Monoclinic EuNiIn4 from first principles

The starting structure is Materials Project mp-1103002.

VASP relaxed the atoms and the lattice in PBE+U, with PBE PAW potentials (Ni_pv, In_d, Eu), a 520 eV cutoff, Gaussian smearing of 0.1 eV, U = 6 eV on Eu f and 4×3×3 k-points along the computed cell's own vectors. The spins are collinear and spin–orbit coupling is left out, so no moment has an orbital part. An atom's moment is the part within a sphere round it, so the atoms' moments needn't add up to the cell's. In a test, a search of spin orders like the one below ended with antiparallel spins for three in four known antiferromagnets, and with parallel ones for seven in eight ferromagnets.

Computing times, on virtual CPUs of a shared server
Method | k-points | Work | Runs | Total CPU time
PBE+U (VASP) | 4×3×3 | 1 cell of 24 atoms, relaxed | 7 | 72 h
A total includes any relaxation, mostly from another method's geometry, and further runs for band edges, spin states, other properties or references, whose cells and meshes can differ.

The relaxed crystal lies within 0.1 Å of the higher symmetry Cmcm. In a test of crystals so near a higher symmetry, about one in twenty had stopped over 1 meV per atom short of its minimum. The PBE+U formation energy is against the pure elements, each relaxed by the same method, and has no fitted corrections. In a test on known compounds, such values lay typically 0.05 eV per atom from measured enthalpies, and over 0.18 in one case of ten. It doesn't show whether the crystal is stable against other compounds.

The crystal is monoclinic (P21/m). Its 24-atom cell in POSCAR format:
EuNiIn4
1.0
0 0 7.2457
2.3007 -8.6211 0
9.1197 -0.0221 0
Ni In Eu
4 16 4
Direct
0.25 0.4479 0.3876
0.75 0.5521 0.1124
0.25 0.4479 0.8876
0.75 0.5521 0.6124
0.9535 0.6219 0.3443
0.4535 0.3781 0.1557
0.25 0.1493 0.4626
0.5465 0.6219 0.3443
0.75 0.8507 0.0374
0.5 0 0.25
0 0 0.25
0.0465 0.3781 0.1557
0.9535 0.6219 0.8443
0.4535 0.3781 0.6557
0.25 0.1493 0.9626
0.5465 0.6219 0.8443
0.75 0.8507 0.5374
0.5 0 0.75
0 0 0.75
0.0465 0.3781 0.6557
0.25 0.7587 0.0597
0.75 0.2413 0.4403
0.25 0.7587 0.5597
0.75 0.2413 0.9403

Spin moments in μB, in the same order of atoms:
PBE+U: 0.00 0.00 0.00 0.00 0.00 0.00 0.00 0.00 0.00 0.00 0.00 0.00 0.00 0.00 0.00 0.00 0.00 0.00 0.00 0.00 6.73 6.73 −6.73 −6.73

Net spin moment of the 24-atom cell: PBE+U gives 0.00 μB
Formation energy: PBE+U gives −0.330 eV/atom
Volume: PBE+U gives 23.72 Å³ per atom

In PBE+U the state given has antiparallel spins that cancel, and no gap or one of under 0.1 eV. Its spins started with sizes of 7 μB on Eu. The cell was doubled to hold this order. The crystal was first relaxed from a start with the spin of Eu opposed to those of the 3d metals, and two other patterns of signs were then tried at that geometry. The lower lay 3 meV per atom of Eu below the first state, so it was relaxed in its turn and is the one given. The first had parallel spins, with a net moment of 28.14 μB for this cell. So small a difference leaves the true order open. The relaxation kept the symmetry of the atoms and their starting spins. Any distortions of under 0.02 Å were then averaged out. The crystal started in the space group Cmcm and ended in P21/m. That change may belong to this one state at 0 K, and need not be seen in a sample.